Crystal record: Zr2V (P-6m2)

Zr2V was modelled from Ti2V (P-6m2; itself made from Ti by substitution) by replacing Ti by Zr.

How was it computed?
VASP relaxed the cell in PBEsol, with PBE PAW potentials (V_sv, Zr_sv), a 500 eV cutoff, Gaussian smearing of 0.1 eV. That geometry also served for r2SCAN (VASP). A copy was also relaxed with the machine-learned potential SevenNet-0.

Computing times, on virtual CPUs of a shared server
Method | k-points | Work | Runs | Total CPU time
PBEsol (VASP) | 9×9×13 | 5 cells of 3 atoms, relaxed | 32 | 51 min
r2SCAN (VASP) | 9×9×13 | 5 cells of 3 atoms, fixed geometry | 10 | 34 min
SevenNet-0 | n/a | 5 cells of 3 atoms, relaxed, some with phonons and elastic constants | 68 | under 20 s
This crystal was computed as one of a series. A total includes any relaxation, mostly from another method's geometry, and further runs for band edges, spin states, other properties or references, whose cells and meshes can differ.

A machine-learned potential finds that this structure, once disturbed, distorts and gains at least 63 meV per atom. The Fermi velocity is from interpolated bands, which at times puts it 10 to 20% too low. The density of states is a broadened average over interpolated bands, and can be 20% or more from the value at the Fermi level itself.

Where are the atoms?
The crystal is hexagonal (P-6m2). Its primitive cell in extended XYZ format, in Å:
3
Lattice="4.7419 0 0 -2.3709 4.1066 0 0 0 2.9641" pbc="T T T"
Zr 0 0 0
Zr 0 2.738 1.482
V 2.371 1.369 1.482

What does the calculation predict?
Formation energy (eV/atom): PBEsol gives 0.255, SevenNet-0 gives 0.309
Volume per atom (Å³): PBEsol gives 19.24, SevenNet-0 gives 20.21
Bulk modulus (GPa): SevenNet-0 gives 99
Density of states at E_F (states/eV per atom): PBEsol gives 1.32, r2SCAN gives 1.15
Mean Fermi velocity (10⁵ m/s): PBEsol gives 2.5, r2SCAN gives 2.7

It has no band gap in PBEsol, and the states at the Fermi level are mainly Zr d and V d. With 12×12×17 k-points in place of 9×9×13, PBEsol gives a mean Fermi velocity of 2.7 × 10⁵ m/s.

What is known of its stability?
At 0 K, SevenNet-0 finds it unstable, with imaginary vibration at the zone centre (down to 82i cm⁻¹). In PBEsol it is unstable against its elements.